Relaxed structures: BP

In BP, a fraction x of the P atoms was replaced by As. Every composition used one cell of 8 atoms with 4 of these sites, and the atoms and the lattice relaxed.

B4AsP3 (P-43m), relaxed in r2SCAN (VASP):
{"group": "P-43m", "cell": {"a": 4.595}, "sites": [["As", "1b", 0.5, 0.5, 0.5], ["B", "4e", 0.2437, 0.2437, 0.7563], ["P", "3d", 0, 0, 0.5]]}

B4AsP3 (P-43m), relaxed in AM05 (VASP):
{"group": "P-43m", "cell": {"a": 4.582}, "sites": [["As", "1b", 0.5, 0.5, 0.5], ["B", "4e", 0.2435, 0.2435, 0.7565], ["P", "3d", 0, 0, 0.5]]}

B2AsP (P-4m2), relaxed in AM05 (VASP):
{"group": "P-4m2", "cell": {"a": 3.284, "c": 4.65}, "sites": [["As", "1b", 0.5, 0.5, 0], ["B", "2g", 0, 0.5, 0.2632], ["P", "1d", 0, 0, 0.5]]}

B4As3P (P-43m), relaxed in AM05 (VASP):
{"group": "P-43m", "cell": {"a": 4.71}, "sites": [["As", "3c", 0, 0.5, 0.5], ["B", "4e", 0.2432, 0.2432, 0.2432], ["P", "1a", 0, 0, 0]]}

BAs (F-43m), relaxed in AM05 (VASP):
{"group": "F-43m", "cell": {"a": 4.775}, "sites": [["As", "4d", 0.25, 0.25, 0.75], ["B", "4a", 0, 0, 0]]}
